Relaxed structures: Ca2MgAu4Ga3

In Ca2MgAu4Ga3, every Au atom was replaced by Cu, Pd, Ag or Hg. Each began in the structure of Ca2MgAu4Ga3, and the atoms and the lattice relaxed within its symmetry.

Ca2MgAu4Ga3 (P-4m2), relaxed in r2SCAN:
{"group": "P-4m2", "cell": {"a": 4.367, "c": 10.869}, "sites": [["Au", "1c", 0.5, 0.5, 0.5], ["Au", "1d", 0, 0, 0.5], ["Au", "2g", 0, 0.5, 0.8588], ["Ca", "2g", 0, 0.5, 0.2626], ["Ga", "1b", 0.5, 0.5, 0], ["Ga", "2g", 0, 0.5, 0.6288], ["Mg", "1a", 0, 0, 0]]}

Ca2MgAu4Ga3 (P-4m2), relaxed in PBEsol:
{"group": "P-4m2", "cell": {"a": 4.334, "c": 10.85}, "sites": [["Au", "1c", 0.5, 0.5, 0.5], ["Au", "1d", 0, 0, 0.5], ["Au", "2g", 0, 0.5, 0.858], ["Ca", "2g", 0, 0.5, 0.2629], ["Ga", "1b", 0.5, 0.5, 0], ["Ga", "2g", 0, 0.5, 0.629], ["Mg", "1a", 0, 0, 0]]}

Ca2MgAu4Ga3 (P-4m2), relaxed in r2SCAN+SOC:
{"group": "P-4m2", "cell": {"a": 4.352, "c": 10.851}, "sites": [["Au", "1c", 0.5, 0.5, 0.5], ["Au", "1d", 0, 0, 0.5], ["Au", "2g", 0, 0.5, 0.8589], ["Ca", "2g", 0, 0.5, 0.2617], ["Ga", "1b", 0.5, 0.5, 0], ["Ga", "2g", 0, 0.5, 0.6292], ["Mg", "1a", 0, 0, 0]]}

Ca2MgCu4Ga3 (P-4m2), relaxed in PBEsol:
{"group": "P-4m2", "cell": {"a": 4.15, "c": 10.309}, "sites": [["Ca", "2g", 0, 0.5, 0.2648], ["Cu", "1c", 0.5, 0.5, 0.5], ["Cu", "1d", 0, 0, 0.5], ["Cu", "2g", 0, 0.5, 0.8542], ["Ga", "1b", 0.5, 0.5, 0], ["Ga", "2g", 0, 0.5, 0.6221], ["Mg", "1a", 0, 0, 0]]}

Ca2MgCu4Ga3 (P-4m2), relaxed in r2SCAN+SOC:
{"group": "P-4m2", "cell": {"a": 4.18, "c": 10.345}, "sites": [["Ca", "2g", 0, 0.5, 0.2644], ["Cu", "1c", 0.5, 0.5, 0.5], ["Cu", "1d", 0, 0, 0.5], ["Cu", "2g", 0, 0.5, 0.8544], ["Ga", "1b", 0.5, 0.5, 0], ["Ga", "2g", 0, 0.5, 0.6213], ["Mg", "1a", 0, 0, 0]]}

Ca2MgPd4Ga3 (P-4m2), relaxed in PBEsol:
{"group": "P-4m2", "cell": {"a": 4.067, "c": 11.248}, "sites": [["Ca", "2g", 0, 0.5, 0.2551], ["Ga", "1b", 0.5, 0.5, 0], ["Ga", "2g", 0, 0.5, 0.6307], ["Mg", "1a", 0, 0, 0], ["Pd", "1c", 0.5, 0.5, 0.5], ["Pd", "1d", 0, 0, 0.5], ["Pd", "2g", 0, 0.5, 0.8527]]}

Ca2MgPd4Ga3 (P-4m2), relaxed in r2SCAN+SOC:
{"group": "P-4m2", "cell": {"a": 4.103, "c": 11.264}, "sites": [["Ca", "2g", 0, 0.5, 0.2545], ["Ga", "1b", 0.5, 0.5, 0], ["Ga", "2g", 0, 0.5, 0.6298], ["Mg", "1a", 0, 0, 0], ["Pd", "1c", 0.5, 0.5, 0.5], ["Pd", "1d", 0, 0, 0.5], ["Pd", "2g", 0, 0.5, 0.8531]]}

Ca2MgAg4Ga3 (P-4m2), relaxed in PBEsol:
{"group": "P-4m2", "cell": {"a": 4.314, "c": 11.087}, "sites": [["Ag", "1c", 0.5, 0.5, 0.5], ["Ag", "1d", 0, 0, 0.5], ["Ag", "2g", 0, 0.5, 0.856], ["Ca", "2g", 0, 0.5, 0.2637], ["Ga", "1b", 0.5, 0.5, 0], ["Ga", "2g", 0, 0.5, 0.6302], ["Mg", "1a", 0, 0, 0]]}

Ca2MgAg4Ga3 (P-4m2), relaxed in r2SCAN+SOC:
{"group": "P-4m2", "cell": {"a": 4.347, "c": 11.16}, "sites": [["Ag", "1c", 0.5, 0.5, 0.5], ["Ag", "1d", 0, 0, 0.5], ["Ag", "2g", 0, 0.5, 0.8567], ["Ca", "2g", 0, 0.5, 0.2631], ["Ga", "1b", 0.5, 0.5, 0], ["Ga", "2g", 0, 0.5, 0.6305], ["Mg", "1a", 0, 0, 0]]}

Ca2MgHg4Ga3 (P-4m2), relaxed in PBEsol:
{"group": "P-4m2", "cell": {"a": 4.388, "c": 11.667}, "sites": [["Ca", "2g", 0, 0.5, 0.2621], ["Ga", "1b", 0.5, 0.5, 0], ["Ga", "2g", 0, 0.5, 0.6379], ["Hg", "1c", 0.5, 0.5, 0.5], ["Hg", "1d", 0, 0, 0.5], ["Hg", "2g", 0, 0.5, 0.8578], ["Mg", "1a", 0, 0, 0]]}

Ca2MgHg4Ga3 (P-4m2), relaxed in r2SCAN+SOC:
{"group": "P-4m2", "cell": {"a": 4.408, "c": 11.632}, "sites": [["Ca", "2g", 0, 0.5, 0.2611], ["Ga", "1b", 0.5, 0.5, 0], ["Ga", "2g", 0, 0.5, 0.6381], ["Hg", "1c", 0.5, 0.5, 0.5], ["Hg", "1d", 0, 0, 0.5], ["Hg", "2g", 0, 0.5, 0.8585], ["Mg", "1a", 0, 0, 0]]}

Ca2MgHg4Ga3 (P-4m2), held on the lattice of Ca2MgAu4Ga3, relaxed in r2SCAN:
{"group": "P-4m2", "cell": {"a": 4.367, "c": 10.87}, "sites": [["Ca", "2g", 0, 0.5, 0.2572], ["Ga", "1b", 0.5, 0.5, 0], ["Ga", "2g", 0, 0.5, 0.6375], ["Hg", "1c", 0.5, 0.5, 0.5], ["Hg", "1d", 0, 0, 0.5], ["Hg", "2g", 0, 0.5, 0.8627], ["Mg", "1a", 0, 0, 0]]}

Ca2MgHg4Ga3 (P-4m2), held on the lattice of Ca2MgAu4Ga3, relaxed in PBEsol:
{"group": "P-4m2", "cell": {"a": 4.334, "c": 10.85}, "sites": [["Ca", "2g", 0, 0.5, 0.2577], ["Ga", "1b", 0.5, 0.5, 0], ["Ga", "2g", 0, 0.5, 0.6374], ["Hg", "1c", 0.5, 0.5, 0.5], ["Hg", "1d", 0, 0, 0.5], ["Hg", "2g", 0, 0.5, 0.8619], ["Mg", "1a", 0, 0, 0]]}

Ca2MgHg4Ga3 (P-4m2), held on the lattice of Ca2MgAu4Ga3, relaxed in r2SCAN+SOC:
{"group": "P-4m2", "cell": {"a": 4.351, "c": 10.852}, "sites": [["Ca", "2g", 0, 0.5, 0.2572], ["Ga", "1b", 0.5, 0.5, 0], ["Ga", "2g", 0, 0.5, 0.6375], ["Hg", "1c", 0.5, 0.5, 0.5], ["Hg", "1d", 0, 0, 0.5], ["Hg", "2g", 0, 0.5, 0.8624], ["Mg", "1a", 0, 0, 0]]}
